Relaxed structures: Li4Cl3Br

A uniaxial stress strained Li4Cl3Br along [100]. Positive strain is tensile. Indices refer to the conventional cell of the ordered crystal (Cmmm). On the cubic axes of the simpler crystal in which Cl and Br aren't told apart, [100] is of the type <110>. The atoms and the rest of the lattice relaxed, so that the only stress is the imposed one.

Li4Cl3Br (Cmmm), -1% uniaxial strain along [100], relaxed in PBE (GPAW):
{"group": "Cmmm", "cell": {"a": 7.338, "b": 10.516, "c": 3.711}, "sites": [["Br", "2d", 0, 0, 0.5], ["Cl", "2c", 0, 0.5, 0.5], ["Cl", "4e", 0.25, 0.25, 0], ["Li", "4g", 0.2408, 0.5, 0], ["Li", "4j", 0, 0.2541, 0.5]]}

Li4Cl3Br (Cmmm), -2% uniaxial strain along [100], relaxed in PBE (GPAW):
{"group": "Cmmm", "cell": {"a": 7.264, "b": 10.556, "c": 3.715}, "sites": [["Br", "2d", 0, 0, 0.5], ["Cl", "2c", 0, 0.5, 0.5], ["Cl", "4e", 0.25, 0.25, 0], ["Li", "4g", 0.2406, 0.5, 0], ["Li", "4j", 0, 0.2539, 0.5]]}

Li4Cl3Br (Cmmm), -3% uniaxial strain along [100], relaxed in PBE (GPAW):
{"group": "Cmmm", "cell": {"a": 7.189, "b": 10.596, "c": 3.719}, "sites": [["Br", "2d", 0, 0, 0.5], ["Cl", "2c", 0, 0.5, 0.5], ["Cl", "4e", 0.25, 0.25, 0], ["Li", "4g", 0.2404, 0.5, 0], ["Li", "4j", 0, 0.2538, 0.5]]}

Li4Cl3Br (Cmmm), -3% uniaxial strain along [100], other dimensions held, relaxed in PBE (GPAW):
{"group": "Cmmm", "cell": {"a": 7.189, "b": 10.474, "c": 3.708}, "sites": [["Br", "2d", 0, 0, 0.5], ["Cl", "2c", 0, 0.5, 0.5], ["Cl", "4e", 0.25, 0.25, 0], ["Li", "4g", 0.2406, 0.5, 0], ["Li", "4j", 0, 0.2542, 0.5]]}
